Relaxed structures: Sn2Ge3SiN8

In Sn2Ge3SiN8, a fraction x of the Sn atoms was replaced by Hf. Every composition used one cell of 14 atoms with 2 of these sites, and the atoms and the lattice relaxed.

Sn2Ge3SiN8 (Pm), relaxed in AM05 (SIESTA):
{"group": "Pm", "cell": {"a": 8.142, "b": 3.173, "c": 8.161, "beta": 117.86}, "sites": [["Ge", "1a", 0.7499, 0, 0.5958], ["Ge", "1b", 0.1508, 0.5, 0.7503], ["Ge", "1b", 0.268, 0.5, 0.4346], ["N", "1a", 0.0099, 0, 0.66], ["N", "1a", 0.3622, 0, 0.3917], ["N", "1a", 0.6364, 0, 0.9535], ["N", "1a", 0.6742, 0, 0.3417], ["N", "1b", 0.0171, 0.5, 0.271], ["N", "1b", 0.2556, 0.5, 0.0052], ["N", "1b", 0.3404, 0.5, 0.685], ["N", "1b", 0.7025, 0.5, 0.6944], ["Si", "1b", 0.5813, 0.5, 0.8273], ["Sn", "1a", 0.3989, 0, 0.1564], ["Sn", "1a", 0.8529, 0, 0.2331]]}

HfSnGe3SiN8 (Pm), relaxed in PBE (VASP):
{"group": "Pm", "cell": {"a": 8.164, "b": 3.194, "c": 8.257, "beta": 117.09}, "sites": [["Ge", "1a", 0.6053, 0, 0.7669], ["Ge", "1b", 0.4236, 0.5, 0.2511], ["Ge", "1b", 0.7578, 0.5, 0.161], ["Hf", "1a", 0.1644, 0, 0.4094], ["N", "1a", 0.3527, 0, 0.6779], ["N", "1a", 0.3564, 0, 0.3195], ["N", "1a", 0.6886, 0, 0.0221], ["N", "1a", 0.9465, 0, 0.6316], ["N", "1b", 0.0063, 0.5, 0.3046], ["N", "1b", 0.2888, 0.5, 0.0019], ["N", "1b", 0.6763, 0.5, 0.3392], ["N", "1b", 0.6886, 0.5, 0.6989], ["Si", "1b", 0.819, 0.5, 0.5756], ["Sn", "1a", 0.2256, 0, 0.8402]]}

HfSnGe3SiN8 (Pm), relaxed in AM05 (SIESTA):
{"group": "Pm", "cell": {"a": 7.994, "b": 3.18, "c": 8.213, "beta": 115.93}, "sites": [["Ge", "1a", 0.6093, 0, 0.7615], ["Ge", "1b", 0.4209, 0.5, 0.2594], ["Ge", "1b", 0.7545, 0.5, 0.1528], ["Hf", "1a", 0.1538, 0, 0.4179], ["N", "1a", 0.3551, 0, 0.6798], ["N", "1a", 0.359, 0, 0.336], ["N", "1a", 0.6781, 0, 0.015], ["N", "1a", 0.9596, 0, 0.6179], ["N", "1b", 0.0049, 0.5, 0.2968], ["N", "1b", 0.2678, 0.5, 0.0112], ["N", "1b", 0.6755, 0.5, 0.3347], ["N", "1b", 0.7005, 0.5, 0.6989], ["Si", "1b", 0.8269, 0.5, 0.5668], ["Sn", "1a", 0.2341, 0, 0.8511]]}

Hf2Ge3SiN8 (Pm), relaxed in AM05 (SIESTA):
{"group": "Pm", "cell": {"a": 8.131, "b": 3.169, "c": 8.234, "beta": 116.69}, "sites": [["Ge", "1a", 0.6034, 0, 0.7615], ["Ge", "1b", 0.4235, 0.5, 0.2543], ["Ge", "1b", 0.7562, 0.5, 0.157], ["Hf", "1a", 0.1617, 0, 0.4167], ["Hf", "1a", 0.2232, 0, 0.8409], ["N", "1a", 0.3523, 0, 0.6842], ["N", "1a", 0.353, 0, 0.3245], ["N", "1a", 0.6902, 0, 0.0182], ["N", "1a", 0.9478, 0, 0.6332], ["N", "1b", 0.0054, 0.5, 0.3083], ["N", "1b", 0.3043, 0.5, 0.0019], ["N", "1b", 0.6746, 0.5, 0.3354], ["N", "1b", 0.6857, 0.5, 0.693], ["Si", "1b", 0.8187, 0.5, 0.5708]]}
